Relaxed structures: Li2TaNbO6

One point defect at a time was put into Li2TaNbO6: Ta-on-Li antisite (site 1 of 2); Nb vacancy; Ta vacancy. The perfect cell has 40 atoms. Its lattice was held, and the atoms relaxed.

A neutral Ta-on-Li antisite (site 1 of 2) in Li2TaNbO6 (R3), 40-atom cell, spin-polarized, relaxed in PBE (VASP):
{"group": "R3", "cell": {"a": 10.5, "c": 14.453}, "sites": [["Li", "3a", 0, 0, 0.3673], ["Li", "9b", 0.1655, 0.83, 0.9735], ["Li", "9b", 0.174, 0.3679, 0.6922], ["Nb", "3a", 0, 0, 0.8455], ["Nb", "9b", 0.001, 0.4995, 0.8517], ["O", "9b", 0.0059, 0.6588, 0.2379], ["O", "9b", 0.0117, 0.1766, 0.5838], ["O", "9b", 0.0125, 0.1607, 0.2444], ["O", "9b", 0.0195, 0.3459, 0.0908], ["O", "9b", 0.023, 0.85, 0.0904], ["O", "9b", 0.1601, 0.6768, 0.0929], ["O", "9b", 0.1694, 0.1487, 0.7429], ["O", "9b", 0.1766, 0.0246, 0.9093], ["Ta", "3a", 0, 0, 0.1518], ["Ta", "3a", 0, 0, 0.6568], ["Ta", "9b", 0.0021, 0.5023, 0.1498]]}

A neutral Nb vacancy in Li2TaNbO6 (R3), 40-atom cell, spin-polarized, relaxed in PBE (VASP):
{"group": "R3", "cell": {"a": 10.5, "c": 14.453}, "sites": [["Li", "3a", 0, 0, 0.3671], ["Li", "3a", 0, 0, 0.6855], ["Li", "9b", 0.0041, 0.4909, 0.362], ["Li", "9b", 0.1598, 0.8235, 0.9748], ["Nb", "9b", 0.1592, 0.3352, 0.1856], ["O", "9b", 0.0031, 0.3152, 0.4244], ["O", "9b", 0.0113, 0.1964, 0.5826], ["O", "9b", 0.0121, 0.6668, 0.2385], ["O", "9b", 0.0123, 0.1568, 0.2385], ["O", "9b", 0.0323, 0.8549, 0.0824], ["O", "9b", 0.1397, 0.448, 0.5798], ["O", "9b", 0.1607, 0.6805, 0.0916], ["O", "9b", 0.1666, 0.1653, 0.7466], ["Ta", "3a", 0, 0, 0.1403], ["Ta", "9b", 0.1562, 0.8093, 0.4778]]}

A neutral Ta vacancy in Li2TaNbO6 (R3), 40-atom cell, spin-polarized, relaxed in PBE (VASP):
{"group": "R3", "cell": {"a": 10.5, "c": 14.453}, "sites": [["Li", "3a", 0, 0, 0.3196], ["Li", "3a", 0, 0, 0.6396], ["Li", "9b", 0.0094, 0.4968, 0.3619], ["Li", "9b", 0.1577, 0.8144, 0.974], ["Nb", "3a", 0, 0, 0.8588], ["Nb", "9b", 0.0143, 0.4884, 0.8564], ["O", "9b", 0.0017, 0.166, 0.2519], ["O", "9b", 0.0126, 0.3449, 0.0941], ["O", "9b", 0.0141, 0.1879, 0.5752], ["O", "9b", 0.0203, 0.6702, 0.2402], ["O", "9b", 0.0247, 0.8002, 0.0866], ["O", "9b", 0.1497, 0.6758, 0.0818], ["O", "9b", 0.1568, 0.1437, 0.7588], ["O", "9b", 0.1772, 0.0339, 0.9156], ["Ta", "9b", 0.0016, 0.5091, 0.1488]]}
